Crystal record: LaLuGa2S6 (P4/mmm)

This crystal was built from LaYGa2S6 (P4/mmm; itself made from LaAlO3 by substitution) by replacing Y by Lu.

How was it computed?
The geometry is from PBEsol (GPAW, 550 eV cutoff) under symmetry constraints. Values from the machine-learned potential SevenNet-l3i5 follow a separate relaxation.

Computing times, on virtual CPUs of a shared server
Method | k-points | One run
PBEsol (GPAW) | 7×7×4 | 3.9 min on 2 CPUs
SevenNet-l3i5 | n/a | under 1 s on 1 CPU
One run is the wall time to compute the 10-atom cell from scratch, at fixed geometry with those k-points, plus any analysis of its bands, orbitals and charges, which differs between methods.

A machine-learned potential finds that this structure, once disturbed, distorts and gains at least 418 meV per atom. The density of states is a broadened average over interpolated bands, and can be 20% or more from the value at the Fermi level itself. The formation energy's elemental references include the S8 molecule.

Where are the atoms?
The crystal is tetragonal, P4/mmm (No. 123), with a = 4.670 Å, c = 9.298 Å. Its sites are S 4i (0, 1/2, 0.274), 1a (0, 0, 0), 1b (0, 0, 1/2); Ga 2g (0, 0, 0.249); Lu 1d (1/2, 1/2, 1/2); La 1c (1/2, 1/2, 0).

What is known of its stability?
At 0 K, SevenNet-l3i5 finds it unstable, with imaginary vibration at the zone centre (down to 154i cm⁻¹).

What does the calculation predict?
Property | Method and value
Formation energy (eV/atom) | PBEsol gives −0.915, SevenNet-l3i5 gives −0.856
Volume per atom (Å³) | PBEsol gives 20.28, SevenNet-l3i5 gives 20.66
Density of states at E_F (states/eV per atom) | PBEsol gives 0.24

It has no band gap in PBEsol, and the states at the Fermi level are mainly S p.